Relaxed structures: Au3PS3

In Au3PS3, a fraction x of the P atoms was replaced by As. Every composition used one cell of 14 atoms with 2 of these sites, and the atoms and the lattice relaxed.

Au3PS3 (R3c), relaxed in AM05 (Quantum ESPRESSO):
{"group": "R3c", "cell": {"a": 10.593, "c": 9.059}, "sites": [["Au", "18b", 0.1171, 0.3747, 0.3144], ["P", "6a", 0, 0, 0.3694], ["S", "18b", 0.0897, 0.2055, 0.4898]]}

Au6AsPS6 (R3), relaxed in AM05 (Quantum ESPRESSO):
{"group": "R3", "cell": {"a": 10.655, "c": 9.023}, "sites": [["As", "3a", 0, 0, 0.3523], ["Au", "9b", 0.1139, 0.3828, 0.3184], ["Au", "9b", 0.1207, 0.7486, 0.814], ["P", "3a", 0, 0, 0.8706], ["S", "9b", 0.0862, 0.8827, 0.9929], ["S", "9b", 0.0998, 0.2149, 0.4882]]}
